Relaxed structures: WIr

In WIr, every W atom was replaced by Nb or Mo. Each began in the structure of WIr, and the atoms and the lattice relaxed within its symmetry.

NbIr (Pmma), unstable to distortion according to a learned potential, relaxed in PBE (VASP):
{"group": "Pmma", "cell": {"a": 4.618, "b": 2.856, "c": 4.937}, "sites": [["Ir", "2f", 0.25, 0.5, 0.3128], ["Nb", "2e", 0.25, 0, 0.8061]]}

NbIr (Pmma), held on the lattice of WIr, relaxed in PBE (VASP):
{"group": "Pmma", "cell": {"a": 4.473, "b": 2.778, "c": 4.848}, "sites": [["Ir", "2f", 0.25, 0.5, 0.3159], ["Nb", "2e", 0.25, 0, 0.8118]]}

NbIr (Pmma), held on the lattice of WIr, relaxed in r2SCAN (our DFT code):
{"group": "Pmma", "cell": {"a": 4.456, "b": 2.766, "c": 4.826}, "sites": [["Ir", "2f", 0.25, 0.5, 0.3148], ["Nb", "2e", 0.25, 0, 0.8099]]}
